Relaxed structures: SiO2

Films of SiO2 with (101) faces were cut to different thicknesses. Each has the bulk's composition, and bare surfaces. The in-plane lattice was held at the bulk's, and all atoms relaxed.

The (101) surface of SiO2 (P42/mnm), 4.5 Å film, relaxed in PBEsol (GPAW):
12
Lattice="4.2093 0 0 0 4.9973 0 0 0 16.643" pbc="T T F"
O 1.053 0.321 6.423
O 1.052 2.82 6.423
Si 1.519 1.571 7.329
Si 0.585 4.069 7.329
O 3.089 1.572 7.736
O 3.225 4.07 7.736
O 0.984 1.57 8.907
O 1.121 4.068 8.907
Si 3.624 1.571 9.314
Si 2.69 4.069 9.314
O 3.157 0.321 10.22
O 3.157 2.82 10.22

The (101) surface of SiO2 (P42/mnm), 6.8 Å film, relaxed in PBEsol (GPAW):
18
Lattice="4.2093 0 0 0 4.9973 0 0 0 18.9033" pbc="T T F"
O 1.399 1.925 6.31
O 0.705 4.424 6.31
Si 1.56 0.552 7.169
Si 0.544 3.051 7.169
O 3.493 2.263 7.847
O 2.821 4.762 7.847
O 0.941 0.746 8.764
O 1.164 3.245 8.764
Si 0 2.094 9.452
Si 2.105 4.593 9.452
O 3.045 0.943 10.14
O 3.269 3.442 10.14
O 0.716 1.925 11.056
O 1.389 4.424 11.056
Si 3.665 1.137 11.734
Si 2.649 3.636 11.734
O 2.81 2.264 12.594
O 3.504 4.762 12.594

The (101) surface of SiO2 (P42/mnm), 9.0 Å film, relaxed in PBEsol (GPAW):
24
Lattice="4.2093 0 0 0 4.9973 0 0 0 21.1636" pbc="T T F"
O 1.38 2.087 6.341
O 0.724 4.586 6.341
Si 1.67 0.697 7.168
Si 0.435 3.196 7.168
O 3.474 2.184 7.815
O 2.84 4.682 7.815
O 1.168 0.938 8.781
O 0.937 3.437 8.781
Si 4.157 2.104 9.442
Si 2.157 4.603 9.442
O 3.342 0.718 10.161
O 2.972 3.216 10.161
O 0.868 2.019 11.002
O 1.237 4.518 11.002
Si 0.053 0.633 11.722
Si 2.052 3.131 11.722
O 3.041 1.799 12.382
O 3.273 4.298 12.382
O 0.736 0.553 13.348
O 1.369 3.052 13.348
Si 2.54 2.04 13.995
Si 3.774 4.539 13.995
O 2.829 0.649 14.823
O 3.485 3.148 14.823

The (101) surface of SiO2 (P42/mnm), 11.3 Å film, relaxed in PBEsol (GPAW):
30
Lattice="4.2093 0 0 0 4.9973 0 0 0 23.4239" pbc="T T F"
O 1.381 2.097 6.339
O 0.723 4.596 6.339
Si 1.676 0.705 7.163
Si 0.428 3.203 7.163
O 3.476 2.178 7.81
O 2.838 4.676 7.81
O 1.176 0.944 8.777
O 0.929 3.442 8.777
Si 4.166 2.1 9.438
Si 2.148 4.599 9.438
O 3.347 0.703 10.147
O 2.967 3.201 10.147
O 0.828 2.035 11.006
O 1.276 4.533 11.006
Si 0 0.643 11.712
Si 2.105 3.141 11.712
O 2.933 1.749 12.418
O 3.381 4.248 12.418
O 0.862 0.583 13.277
O 1.242 3.081 13.277
Si 2.061 1.684 13.986
Si 0.044 4.182 13.986
O 3.033 0.342 14.647
O 3.281 2.84 14.647
O 1.371 1.606 15.614
O 0.733 4.105 15.614
Si 2.533 0.581 16.261
Si 3.781 3.079 16.261
O 3.486 1.687 17.085
O 2.828 4.186 17.085
